Relaxed structures: CaUO4

In CaUO4, every U atom was replaced by W or Pu. Each began in the structure of CaUO4, and the atoms and the lattice relaxed within its symmetry.

CaUO4 (R-3m), relaxed in PBEsol+U (our DFT code):
{"group": "R-3m", "cell": {"a": 3.846, "c": 17.561}, "sites": [["Ca", "3b", 0, 0, 0.5], ["O", "6c", 0, 0, 0.1121], ["O", "6c", 0, 0, 0.3629], ["U", "3a", 0, 0, 0]]}

CaWO4 (R-3m), relaxed in PBEsol (our DFT code):
{"group": "R-3m", "cell": {"a": 3.64, "c": 17.368}, "sites": [["Ca", "3b", 0, 0, 0.5], ["O", "6c", 0, 0, 0.1075], ["O", "6c", 0, 0, 0.347], ["W", "3a", 0, 0, 0]]}

CaWO4 (R-3m), relaxed in PBEsol+U (our DFT code):
{"group": "R-3m", "cell": {"a": 3.64, "c": 17.366}, "sites": [["Ca", "3b", 0, 0, 0.5], ["O", "6c", 0, 0, 0.1075], ["O", "6c", 0, 0, 0.347], ["W", "3a", 0, 0, 0]]}

CaWO4 (R-3m), relaxed in r2SCAN (VASP):
{"group": "R-3m", "cell": {"a": 3.661, "c": 17.506}, "sites": [["Ca", "3b", 0, 0, 0.5], ["O", "6c", 0, 0, 0.1068], ["O", "6c", 0, 0, 0.3467], ["W", "3a", 0, 0, 0]]}

CaPuO4 (R-3m), spin-polarized, relaxed in PBEsol+U (our DFT code):
{"group": "R-3m", "cell": {"a": 3.909, "c": 17.227}, "sites": [["Ca", "3b", 0, 0, 0.5], ["O", "6c", 0, 0, 0.1137], ["O", "6c", 0, 0, 0.3618], ["Pu", "3a", 0, 0, 0]]}

CaPuO4 (R-3m), spin-polarized, relaxed in r2SCAN (VASP):
{"group": "R-3m", "cell": {"a": 3.867, "c": 17.449}, "sites": [["Ca", "3b", 0, 0, 0.5], ["O", "6c", 0, 0, 0.1115], ["O", "6c", 0, 0, 0.3628], ["Pu", "3a", 0, 0, 0]]}

CaWO4 (R-3m), held on the lattice of CaUO4, relaxed in PBEsol (our DFT code):
{"group": "R-3m", "cell": {"a": 3.846, "c": 17.561}, "sites": [["Ca", "3b", 0, 0, 0.5], ["O", "6c", 0, 0, 0.1063], ["O", "6c", 0, 0, 0.3431], ["W", "3a", 0, 0, 0]]}

CaWO4 (R-3m), held on the lattice of CaUO4, relaxed in PBEsol+U (our DFT code):
{"group": "R-3m", "cell": {"a": 3.846, "c": 17.561}, "sites": [["Ca", "3b", 0, 0, 0.5], ["O", "6c", 0, 0, 0.1063], ["O", "6c", 0, 0, 0.3431], ["W", "3a", 0, 0, 0]]}

CaWO4 (R-3m), held on the lattice of CaUO4, relaxed in r2SCAN (VASP):
{"group": "R-3m", "cell": {"a": 3.869, "c": 17.699}, "sites": [["Ca", "3b", 0, 0, 0.5], ["O", "6c", 0, 0, 0.1056], ["O", "6c", 0, 0, 0.3431], ["W", "3a", 0, 0, 0]]}
